Trigonal TaNbW2C2 from first principles

This crystal was derived from TaNbMo2C2 (P3m1; itself made from Nb2C by substitution) by replacing Mo by W.

Method
The geometry is from r2SCAN (our DFT code, 500 eV cutoff) under symmetry constraints. Values from PBEsol (our DFT code) follow a separate relaxation.

Computing times, on virtual CPUs of a shared AMD EPYC server
Method | k-points | One run
r2SCAN (our DFT code) | 13×13×4 | 52 s on 1 CPU
PBEsol (our DFT code) | 13×13×4 | 32 s on 1 CPU
r2SCAN-L (VASP) | 13×13×4 | not given
TPSS (VASP) | 13×13×4 | not given
HSE06 (our DFT code) | 11×11×3 | 92 s on 2 CPUs
HSEsol (our DFT code) | 11×11×3 | 90 s on 2 CPUs
PBEsol+DMFT (w2dynamics) | 16×16×6 | not given
One run is the wall time to compute the 6-atom cell from scratch, at fixed geometry with those k-points, plus any analysis of its bands, orbitals and charges, which differs between methods. DMFT's k-points and times are for primitive cells, which can have fewer atoms, and one run covers its bands and all the iterations of its loop.

The formation energy's elemental references include diamond-cubic C. The plasma energy is the unscreened one, from the bands' slopes on the Fermi surface, which was sampled on a fine grid of its own, and not on the k-mesh. It is not the plasmon's energy, which is shifted by transitions between bands. Among metals that have been measured, Drude fits to optical data mostly come within 10% of such values for simple and noble metals. They are up to about 40% lower for transition metals and their compounds, and lower still for strongly correlated ones. The mean over directions is a root mean square. Spin-orbit coupling can matter with Ta and W: in tests on metals with 5d elements, it lowered the plasma energy by 5% typically and 17% at most. The resistivity is only the part that phonons cause in a perfect, ordered crystal, by the Boltzmann equation with harmonic phonons and no thermal expansion. In tests, half of 74 compounds measured 1.1 to 2 times r2SCAN's value, or 1.2 to 2.1 times PBEsol's, in part from their defects. A quarter measured more, carbides often several times as much, and a few about a third less than was computed. Spin-orbit coupling is left out, and can matter with Ta or W: in tests with Ta, W, Re, Ir and Pt, leaving it out put the resistivity 4 to 36% low. The mean over directions is the inverse of the mean conductivity, and is near a polycrystal's value.

Structure
Trigonal, P3m1 (No. 156), with a = 3.090 Å, c = 9.540 Å
C 1b (1/3, 2/3, 0.002), 1b (1/3, 2/3, 0.505)
Nb 1a (0, 0, 0.373)
W 1c (2/3, 1/3, 0.124), 1c (2/3, 1/3, 0.625)
Ta 1a (0, 0, 0.872)

Stability
At 0 K, r2SCAN finds no imaginary vibration in a supercell of 300 atoms.

Properties
Property | r2SCAN | PBEsol
Formation energy (eV/atom) | −0.378 | −0.376
Volume per atom (Å³) | 13.15 | 12.96
Resistivity from phonons at 300 K (mean over directions), in μΩ cm | 12.3 | 10.9
Drude plasma energy (mean over directions), in eV | 5.73 | 5.63

It has no band gap in r2SCAN, and the states at the Fermi level are mainly W d and Nb d. It has none in HSE06 or HSEsol either. Dynamical mean-field theory (PBEsol+DMFT in w2dynamics; U = 3 eV and J = 0.48 eV on Nb d) describes the paramagnet at 600 K. Such results depend on U and J. The paramagnet is a Fermi liquid. It has a mass enhancement of 1.0 and no large unscreened d moment.